Relaxed structures: Ru

In pure Ru, a fraction x of the Ru atoms was replaced by Rh. Every composition used one cell of 4 atoms, and the atoms and the lattice relaxed.

RuRh (P4/mmm), relaxed in PBEsol (VASP):
{"group": "P4/mmm", "cell": {"a": 2.655, "c": 3.802}, "sites": [["Rh", "1a", 0, 0, 0], ["Ru", "1d", 0.5, 0.5, 0.5]]}

RuRh3 (Pm-3m), relaxed in PBEsol (VASP):
{"group": "Pm-3m", "cell": {"a": 3.775}, "sites": [["Rh", "3d", 0, 0, 0.5], ["Ru", "1b", 0.5, 0.5, 0.5]]}
